Relaxed structures: Pd2Al3

The amount of Cu in Pd2Al3 was varied, by putting it in place of one Al atom (11-fold site) in cells of 30, 15 and 10 atoms. In each cell the atoms and the lattice relaxed.

Pd2Al3 (P-3m1), relaxed in mBEEF (VASP):
{"group": "P-3m1", "cell": {"a": 4.19, "c": 5.148}, "sites": [["Al", "1a", 0, 0, 0], ["Al", "2d", "1/3", "2/3", 0.6464], ["Pd", "2d", "1/3", "2/3", 0.1572]]}

Cu substituting for Al (11-fold site) in Pd2Al3 (P-3m1), 5.56% Cu, relaxed in r2SCAN (our DFT code):
{"group": "P31m", "cell": {"a": 7.282, "c": 10.344}, "sites": [["Al", "1a", 0, 0, 0.8215], ["Al", "2b", "1/3", "2/3", 0.3219], ["Al", "2b", "1/3", "2/3", 0.8237], ["Al", "3c", 0, 0.3197, 0.1814], ["Al", "3c", 0, 0.3338, 0.6776], ["Al", "3c", 0, 0.6649, 0.002], ["Al", "3c", 0, 0.673, 0.4919], ["Cu", "1a", 0, 0, 0.321], ["Pd", "1a", 0, 0, 0.0707], ["Pd", "1a", 0, 0, 0.5793], ["Pd", "2b", "1/3", "2/3", 0.0799], ["Pd", "2b", "1/3", "2/3", 0.5804], ["Pd", "3c", 0, 0.3345, 0.9216], ["Pd", "3c", 0, 0.3415, 0.424]]}

Cu substituting for Al (11-fold site) in Pd2Al3 (P-3m1), 5.56% Cu, relaxed in PBEsol (our DFT code):
{"group": "P31m", "cell": {"a": 7.264, "c": 10.314}, "sites": [["Al", "1a", 0, 0, 0.8212], ["Al", "2b", "1/3", "2/3", 0.3217], ["Al", "2b", "1/3", "2/3", 0.8235], ["Al", "3c", 0, 0.318, 0.1821], ["Al", "3c", 0, 0.3341, 0.6778], ["Al", "3c", 0, 0.6646, 0.0022], ["Al", "3c", 0, 0.6738, 0.4909], ["Cu", "1a", 0, 0, 0.3209], ["Pd", "1a", 0, 0, 0.0701], ["Pd", "1a", 0, 0, 0.5787], ["Pd", "2b", "1/3", "2/3", 0.0796], ["Pd", "2b", "1/3", "2/3", 0.5797], ["Pd", "3c", 0, 0.3344, 0.9224], ["Pd", "3c", 0, 0.3418, 0.4247]]}

Cu substituting for Al (11-fold site) in Pd2Al3 (P-3m1), 5.56% Cu, relaxed in mBEEF (VASP):
{"group": "P31m", "cell": {"a": 7.247, "c": 10.283}, "sites": [["Al", "1a", 0, 0, 0.8218], ["Al", "2b", "1/3", "2/3", 0.3224], ["Al", "2b", "1/3", "2/3", 0.8241], ["Al", "3c", 0, 0.3185, 0.1813], ["Al", "3c", 0, 0.3342, 0.6771], ["Al", "3c", 0, 0.6647, 0.0019], ["Al", "3c", 0, 0.6743, 0.4917], ["Cu", "1a", 0, 0, 0.3209], ["Pd", "1a", 0, 0, 0.0699], ["Pd", "1a", 0, 0, 0.58], ["Pd", "2b", "1/3", "2/3", 0.0802], ["Pd", "2b", "1/3", "2/3", 0.5804], ["Pd", "3c", 0, 0.3347, 0.9216], ["Pd", "3c", 0, 0.3428, 0.4242]]}

Cu substituting for Al (11-fold site) in Pd2Al3 (P-3m1), 5.56% Cu, relaxed in HSE06 (our DFT code):
{"group": "P31m", "cell": {"a": 7.283, "c": 10.352}, "sites": [["Al", "1a", 0, 0, 0.8212], ["Al", "2b", "1/3", "2/3", 0.3215], ["Al", "2b", "1/3", "2/3", 0.8235], ["Al", "3c", 0, 0.3197, 0.1816], ["Al", "3c", 0, 0.3341, 0.6779], ["Al", "3c", 0, 0.665, 0.0022], ["Al", "3c", 0, 0.6744, 0.4917], ["Cu", "1a", 0, 0, 0.3203], ["Pd", "1a", 0, 0, 0.0688], ["Pd", "1a", 0, 0, 0.5794], ["Pd", "2b", "1/3", "2/3", 0.0791], ["Pd", "2b", "1/3", "2/3", 0.5801], ["Pd", "3c", 0, 0.3349, 0.9222], ["Pd", "3c", 0, 0.3432, 0.4251]]}

Cu substituting for Al (11-fold site) in Pd2Al3 (P-3m1), 11.1% Cu, relaxed in r2SCAN (our DFT code):
15
Lattice="4.1906 0 5.1856 -2.0953 3.6291 5.1856 -2.0953 -3.6291 5.1856" pbc="T T T"
Al 0.008 0.051 5.12
Pd -2.095 -1.21 5.936
Pd 2.095 -1.21 6.031
Pd 0 2.419 6.026
Al -0.094 -2.367 7.075
Al -2.093 1.102 7.075
Al 2.188 1.265 7.075
Cu -2.095 -1.21 8.523
Al 2.095 -1.21 8.518
Al 0 2.419 8.523
Pd 0.042 -2.454 9.586
Pd 2.045 1.191 9.586
Pd -2.087 1.263 9.586
Al -4.151 -0.032 10.305
Al -0.048 -0.018 10.305

Cu substituting for Al (11-fold site) in Pd2Al3 (P-3m1), 11.1% Cu, relaxed in PBEsol (our DFT code):
15
Lattice="4.1794 0 5.1684 -2.0897 3.6194 5.1684 -2.0897 -3.6194 5.1684" pbc="T T T"
Al 0.009 0.056 5.095
Pd -2.09 -1.206 5.91
Pd 2.09 -1.206 6.004
Pd 0 2.413 6.001
Al -0.103 -2.354 7.058
Al -2.089 1.088 7.058
Al 2.192 1.267 7.058
Cu -2.09 -1.206 8.495
Al 2.09 -1.206 8.486
Al 0 2.413 8.492
Pd 0.044 -2.447 9.564
Pd 2.038 1.186 9.564
Pd -2.082 1.262 9.564
Al -4.136 -0.036 10.263
Al -0.053 -0.02 10.263

Cu substituting for Al (11-fold site) in Pd2Al3 (P-3m1), 11.1% Cu, relaxed in mBEEF (VASP):
15
Lattice="4.169 0 5.1551 -2.0845 3.6105 5.1551 -2.0845 -3.6105 5.1551" pbc="T T T"
Al 0.009 0.06 5.085
Pd -2.085 -1.203 5.895
Pd 2.085 -1.203 5.996
Pd 0 2.407 6
Al -0.099 -2.348 7.031
Al -2.086 1.089 7.031
Al 2.185 1.26 7.031
Cu -2.085 -1.203 8.475
Al 2.085 -1.203 8.47
Al 0 2.407 8.479
Pd 0.05 -2.445 9.531
Pd 2.026 1.179 9.531
Pd -2.076 1.266 9.531
Al -4.121 -0.038 10.24
Al -0.057 -0.022 10.24

Cu substituting for Al (11-fold site) in Pd2Al3 (P-3m1), 11.1% Cu, relaxed in HSE06 (our DFT code):
15
Lattice="4.19 0 5.1991 -2.095 3.6286 5.1991 -2.095 -3.6286 5.1991" pbc="T T T"
Al 0.007 0.06 5.132
Pd -2.095 -1.21 5.933
Pd 2.095 -1.21 6.043
Pd 0 2.419 6.044
Al -0.098 -2.364 7.097
Al -2.094 1.097 7.097
Al 2.192 1.266 7.097
Cu -2.095 -1.21 8.539
Al 2.095 -1.21 8.534
Al 0 2.419 8.542
Pd 0.05 -2.461 9.62
Pd 2.033 1.187 9.62
Pd -2.083 1.274 9.62
Al -4.142 -0.036 10.331
Al -0.055 -0.024 10.331

Cu substituting for Al (11-fold site) in Pd2Al3 (P-3m1), 16.7% Cu, relaxed in r2SCAN (our DFT code):
10
Lattice="4.1851 0 0 -2.0925 3.6244 0 0 0 10.3507" pbc="T T T"
Al 0 0 0.066
Pd 0 2.416 0.776
Al 2.093 1.208 1.958
Cu 0 2.416 3.328
Pd 2.093 1.208 4.448
Al 0 0 4.878
Pd 0 2.416 6.03
Al 2.093 1.208 7.02
Al 0 2.416 8.524
Pd 2.093 1.208 9.55

Cu substituting for Al (11-fold site) in Pd2Al3 (P-3m1), 16.7% Cu, relaxed in PBEsol (our DFT code):
10
Lattice="4.1732 0 0 -2.0866 3.6141 0 0 0 10.3135" pbc="T T T"
Al 0 0 0.069
Pd 0 2.409 0.774
Al 2.087 1.205 1.963
Cu 0 2.409 3.316
Pd 2.087 1.205 4.444
Al 0 0 4.827
Pd 0 2.409 5.999
Al 2.087 1.205 6.998
Al 0 2.409 8.493
Pd 2.087 1.205 9.527

Cu substituting for Al (11-fold site) in Pd2Al3 (P-3m1), 16.7% Cu, relaxed in AM05 (VASP):
10
Lattice="4.1716 0 0 -2.0858 3.6127 0 0 0 10.3078" pbc="T T T"
Al 0 0 0.069
Pd 0 2.408 0.771
Al 2.086 1.204 1.959
Cu 0 2.408 3.314
Pd 2.086 1.204 4.441
Al 0 0 4.835
Pd 0 2.408 5.992
Al 2.086 1.204 6.993
Al 0 2.408 8.487
Pd 2.086 1.204 9.524

Cu substituting for Al (11-fold site) in Pd2Al3 (P-3m1), 16.7% Cu, relaxed in mBEEF (VASP):
10
Lattice="4.1684 0 0 -2.0842 3.6099 0 0 0 10.2747" pbc="T T T"
Al 0 0 0.058
Pd 0 2.407 0.767
Al 2.084 1.203 1.946
Cu 0 2.407 3.309
Pd 2.084 1.203 4.42
Al 0 0 4.843
Pd 0 2.407 5.989
Al 2.084 1.203 6.959
Al 0 2.407 8.466
Pd 2.084 1.203 9.48

Cu substituting for Al (11-fold site) in Pd2Al3 (P-3m1), 16.7% Cu, relaxed in HSE06 (our DFT code):
10
Lattice="4.188 0 0 -2.094 3.6269 0 0 0 10.3781" pbc="T T T"
Al 0 0 0.071
Pd 0 2.418 0.755
Al 2.094 1.209 1.966
Cu 0 2.418 3.325
Pd 2.094 1.209 4.478
Al 0 0 4.886
Pd 0 2.418 6.052
Al 2.094 1.209 7.043
Al 0 2.418 8.546
Pd 2.094 1.209 9.578
